Relaxed structures: Ta3Ni2

Superlattices of Ta3Ni2 and Ta3Fe2 were built with (110) interfaces. Each has n planes of Ni and then n of Fe, and n was varied. Each stands free: its atoms and lattice relaxed, so the two kinds of layer share one in-plane lattice. The two pure crystals are given unstrained, in the same structure.

Ta3Ni2 (I4/mmm), relaxed in PBEsol:
{"group": "I4/mmm", "cell": {"a": 3.148, "c": 14.955}, "sites": [["Ni", "4e", 0, 0, 0.2058], ["Ta", "2a", 0, 0, 0], ["Ta", "4e", 0, 0, 0.3812]]}

Ta3FeNi (Cmmm), 1 + 1 superlattice, spin-polarized, relaxed in r2SCAN (doubtful):
{"group": "Cmmm", "cell": {"a": 4.451, "b": 15.363, "c": 4.472}, "sites": [["Fe", "4i", 0, 0.2075, 0], ["Ni", "4j", 0, 0.2952, 0.5], ["Ta", "2a", 0, 0, 0], ["Ta", "2c", 0, 0.5, 0.5], ["Ta", "4i", 0, 0.3863, 0], ["Ta", "4j", 0, 0.1169, 0.5]]}

Ta3FeNi (Cmme), 2 + 2 superlattice, spin-polarized, relaxed in r2SCAN:
{"group": "Cmme", "cell": {"a": 4.44, "b": 15.409, "c": 8.933}, "sites": [["Fe", "8m", 0, 0.0433, 0.8816], ["Ni", "8m", 0, 0.0437, 0.3715], ["Ta", "4g", 0, 0.25, 0.3814], ["Ta", "4g", 0, 0.25, 0.87], ["Ta", "8m", 0, 0.1282, 0.6244], ["Ta", "8m", 0, 0.1374, 0.1265]]}

Ta3Fe2 (I4/mmm), spin-polarized, relaxed in r2SCAN:
{"group": "I4/mmm", "cell": {"a": 3.132, "c": 15.779}, "sites": [["Fe", "4e", 0, 0, 0.2069], ["Ta", "2a", 0, 0, 0], ["Ta", "4e", 0, 0, 0.3853]]}
